Relaxed structures: LiAuS

One point defect at a time was put into LiAuS: Li vacancy; S vacancy; Au vacancy. The perfect cell has 24 atoms. Its lattice was held, and the atoms relaxed.

A neutral S vacancy in LiAuS (Fddd), 24-atom cell, relaxed in PBE (VASP):
23
Lattice="0 -4.5728 -5.6518 0 -4.5728 5.6518 -9.0113 0 0" pbc="T T T"
Au -5.654 -5.61 -4.151
Li -0.246 -4.531 -4.055
S -8.525 -2.286 -2.826
Au -3.302 -1.456 -1.797
Li -4.317 -4.521 -1.716
Au -7.82 -5.689 -1.444
Au -0.995 -3.436 -1.424
Li -2.327 -6.92 -1.096
Li -6.873 -2.25 -0.946
S -6.329 -4.573 0
S -2.46 -4.573 0
S -7.117 0 0
S -2.29 0 0
Li -6.873 -6.896 0.946
Li -2.327 -2.226 1.096
Au -0.995 -5.71 1.424
Au -7.82 -3.456 1.444
Li -4.317 -4.624 1.716
Au -3.302 -7.69 1.797
S -4.191 -2.286 2.826
S -0.3 -2.286 2.826
Li -0.246 -4.615 4.055
Au -5.654 -3.536 4.151

A neutral Au vacancy in LiAuS (Fddd), 24-atom cell, spin-polarized, relaxed in PBE (VASP):
23
Lattice="0 -4.5728 -5.6518 0 -4.5728 5.6518 -9.0113 0 0" pbc="T T T"
Au -5.666 -5.678 -4.254
Li -0.094 -4.577 -4.031
S -4.191 -6.808 -2.86
S -8.675 -2.338 -2.807
S -4.804 -2.303 -2.826
Li -4.452 -4.47 -1.772
Au -7.885 -5.716 -1.413
Au -1.104 -3.456 -1.358
Au -3.379 -1.143 -1.413
Li -6.631 -2.198 -1.191
Li -2.307 -6.962 -1.054
S -7.095 -9.094 -0.019
S -1.955 -9.129 0
S -6.422 -4.559 -0.009
S -2.567 -4.623 0.034
Li -2.258 -2.203 1.118
Li -6.664 -6.855 1.205
Au -1.092 -5.754 1.428
Au -7.885 -3.43 1.413
Li -4.5 -4.656 1.708
S -0.337 -2.3 2.835
Li -0.128 -4.661 4.017
Au -5.654 -3.403 4.184
